Relaxed structures: V2O5

In V2O5 at 10 GPa, every O atom was replaced by S or Se. Each began in the structure of V2O5, and the atoms and the lattice relaxed at 10 GPa within its symmetry.

V2S5 (Pbam), at 10 GPa, spin-polarized, relaxed in PBEsol (VASP):
{"group": "Pbam", "cell": {"a": 7.116, "b": 8.408, "c": 3.793}, "sites": [["S", "2b", 0, 0, 0.5], ["S", "4g", 0.1582, 0.2713, 0], ["S", "4h", 0.1083, 0.6367, 0.5], ["V", "4h", 0.2286, 0.3902, 0.5]]}

V2Se5 (Pbam), at 10 GPa, spin-polarized, relaxed in PBEsol (VASP):
{"group": "Pbam", "cell": {"a": 7.538, "b": 8.833, "c": 3.99}, "sites": [["Se", "2b", 0, 0, 0.5], ["Se", "4g", 0.1553, 0.2675, 0], ["Se", "4h", 0.1072, 0.6369, 0.5], ["V", "4h", 0.2298, 0.3899, 0.5]]}
